Relaxed structures: BeZnSe2

A uniaxial stress strained BeZnSe2 along [0001]. Positive strain is tensile. Indices refer to the conventional cell of the ordered crystal (R3m). On the cubic axes of the simpler crystal in which Be and Zn aren't told apart, [0001] is of the type <111>. The atoms and the rest of the lattice relaxed, so that the only stress is the imposed one.

BeZnSe2 (R3m), +1% uniaxial strain along [0001], relaxed in r2SCAN (VASP):
{"group": "R3m", "cell": {"a": 3.823, "c": 19.034}, "sites": [["Be", "3a", 0, 0, 0.4992], ["Se", "3a", 0, 0, 0.129], ["Se", "3a", 0, 0, 0.6166], ["Zn", "3a", 0, 0, 0.0002]]}

BeZnSe2 (R3m), +1% uniaxial strain along [0001], relaxed in PBEsol (Quantum ESPRESSO):
{"group": "R3m", "cell": {"a": 3.797, "c": 18.916}, "sites": [["Be", "3a", 0, 0, 0.5011], ["Se", "3a", 0, 0, 0.3837], ["Se", "3a", 0, 0, 0.8708], ["Zn", "3a", 0, 0, 0.9995]]}

BeZnSe2 (R3m), +2% uniaxial strain along [0001], relaxed in r2SCAN (VASP):
{"group": "R3m", "cell": {"a": 3.816, "c": 19.223}, "sites": [["Be", "3a", 0, 0, 0.5006], ["Se", "3a", 0, 0, 0.3837], ["Se", "3a", 0, 0, 0.8713], ["Zn", "3a", 0, 0, 0.9995]]}

BeZnSe2 (R3m), +2% uniaxial strain along [0001], relaxed in PBEsol (Quantum ESPRESSO):
{"group": "R3m", "cell": {"a": 3.788, "c": 19.104}, "sites": [["Be", "3a", 0, 0, 0.5009], ["Se", "3a", 0, 0, 0.3839], ["Se", "3a", 0, 0, 0.8711], ["Zn", "3a", 0, 0, 0.9992]]}

BeZnSe2 (R3m), +3% uniaxial strain along [0001], relaxed in r2SCAN (VASP):
{"group": "R3m", "cell": {"a": 3.808, "c": 19.411}, "sites": [["Be", "3a", 0, 0, 0.4995], ["Se", "3a", 0, 0, 0.1285], ["Se", "3a", 0, 0, 0.6161], ["Zn", "3a", 0, 0, 0.0007]]}

BeZnSe2 (R3m), +3% uniaxial strain along [0001], relaxed in PBEsol (Quantum ESPRESSO):
{"group": "R3m", "cell": {"a": 3.781, "c": 19.291}, "sites": [["Be", "3a", 0, 0, 0.4994], ["Se", "3a", 0, 0, 0.1287], ["Se", "3a", 0, 0, 0.6158], ["Zn", "3a", 0, 0, 0.001]]}

BeZnSe2 (R3m), +3% uniaxial strain along [0001], other dimensions held, relaxed in r2SCAN (VASP):
{"group": "R3m", "cell": {"a": 3.832, "c": 19.411}, "sites": [["Be", "3a", 0, 0, 0.5005], ["Se", "3a", 0, 0, 0.3837], ["Se", "3a", 0, 0, 0.8714], ["Zn", "3a", 0, 0, 0.9995]]}

BeZnSe2 (R3m), +3% uniaxial strain along [0001], other dimensions held, relaxed in PBEsol (Quantum ESPRESSO):
{"group": "R3m", "cell": {"a": 3.806, "c": 19.291}, "sites": [["Be", "3a", 0, 0, 0.5007], ["Se", "3a", 0, 0, 0.3839], ["Se", "3a", 0, 0, 0.8712], ["Zn", "3a", 0, 0, 0.9993]]}
